Cubic Sr6TaSe8 from first principles

Sr6TaSe8 was built from Sr6TaO8 (Fm-3m) by replacing O by Se.

How was it computed?
r2SCAN: meta-GGA DFT (VASP), gave the structure
PBEsol: plane-wave DFT (VASP), relaxed for itself
SevenNet-0: machine-learned potential, relaxed for itself
SOGGA: plane-wave DFT (VASP), relaxed for itself

Computing times, on virtual CPUs of a shared Intel Xeon server
Method | k-points | One run
r2SCAN (VASP) | 4×4×4 | not given
r2SCAN (GPAW) | 4×4×4 | 6.5 min on 8 CPUs
PBEsol (VASP) | 4×4×4 | not given
SOGGA (VASP) | 4×4×4 | not given
LAK (VASP) | 4×4×4 | not given
SevenNet-0 | n/a | under 1 s on 1 CPU
One run is the wall time to compute the 15-atom cell from scratch, at fixed geometry with those k-points, plus any analysis of its bands, orbitals and charges, which differs between methods.

SOGGA is a GGA for solids, which keeps the gradient expansion to second order. The density of states is a broadened average over interpolated bands, and can be 20% or more from the value at the Fermi level itself.

Where are the atoms?
The crystal is cubic (Fm-3m). Its primitive cell in extended XYZ format, in Å:
15
Lattice="-4.3655 -4.3655 6.1737 -4.3655 4.3655 6.1737 -8.7309 0 0" pbc="T T T"
Se -4.365 0 3.087
Se -13.096 0 9.261
Se -6.257 -2.474 6.174
Se -11.205 2.474 6.174
Se -6.257 2.474 6.174
Se -11.205 -2.474 6.174
Se -8.731 0 2.675
Se -8.731 0 9.673
Sr -2.183 -2.183 3.087
Sr -6.548 -2.183 3.087
Sr -6.548 2.183 3.087
Sr -2.183 2.183 3.087
Sr -4.365 0 6.174
Sr -4.365 0 0
Ta 0 0 0

What is known of its stability?
At 0 K, SevenNet-0 finds no imaginary vibration at the zone centre.

What does the calculation predict?
Method | Formation energy (eV/atom) | Volume per atom (Å³) | Bulk modulus (GPa) | Density of states within 0.4 eV of E_F (states/eV per atom)
r2SCAN | −1.983 | 31.37 | n/a | 0.47
PBEsol | −1.714 | 30.32 | n/a | 0.44
SevenNet-0 | −1.752 | 31.99 | 32 | n/a
SOGGA | −1.658 | 30.03 | n/a | 0.43

It has no band gap in r2SCAN, and the states at the Fermi level are mainly Ta d. The hybrid HSE06 in the program VASP has no result, as it failed a test of convergence.